Monoclinic YGaAl6N8 from first principles

YGaAl6N8 was derived from InGaAl6N8 (Pm; itself made from GaAl3N4 by substitution) by replacing In by Y.

Method
We optimised the atoms and lattice with plane-wave PBEsol in VASP, keeping the symmetry. We then ran the hybrid HSE06@PBE (GPAW) on the result. For comparison we relaxed it with the machine-learned potential PET-OMAD-S.

Computing times, on virtual CPUs of a shared server
Method | k-points | One run
PBEsol (VASP) | 5×9×3 | not given
HSE06@PBE (GPAW) | 3×5×2 | 3.5 min on 4 CPUs
PET-OMAD-S | n/a | under 1 s on 1 CPU
One run is the wall time to compute the 16-atom cell from scratch, at fixed geometry with those k-points, plus any analysis of its bands, orbitals and charges, which differs between methods.

The HSE06@PBE k-mesh misses a band edge, which was reached by a step of 0.11 eV along the PBEsol bands.

Properties
Property | Method and value
Band gap (eV) | PBEsol gives 2.75, HSE06@PBE gives 4.06
Formation energy (eV/atom) | PBEsol gives −1.320, PET-OMAD-S gives −1.302
Volume per atom (Å³) | PBEsol gives 11.40, PET-OMAD-S gives 11.41
Bulk modulus (GPa) | PET-OMAD-S gives 174
Harmonic-mean electron mass (m_e) | PBEsol gives 0.282

In PBEsol the gap is indirect; the valence edge is mainly N p.

Stability
At 0 K, PET-OMAD-S finds no imaginary vibration in a supercell of 32 atoms.

Structure
The crystal is monoclinic (Pm). Its primitive cell in fractional coordinates:
a, b, c = 5.548, 3.192, 10.295 Å; α, β, γ = 90°, 90.16°, 90°
N 0.3317 0 0.9668
N 0.8344 0.5 0.9381
N 0.1333 0.5 0.6686
N 0.6966 0 0.6807
N 0.3382 0 0.4437
N 0.8295 0.5 0.434
N 0.158 0.5 0.197
N 0.6777 0 0.1901
Al 0.8341 0.5 0.7441
Al 0.163 0.5 0.0131
Al 0.6703 0 0.0044
Al 0.8315 0.5 0.2511
Al 0.1604 0.5 0.489
Al 0.6749 0 0.4953
Ga 0.3378 0 0.2507
Y 0.3287 0 0.7497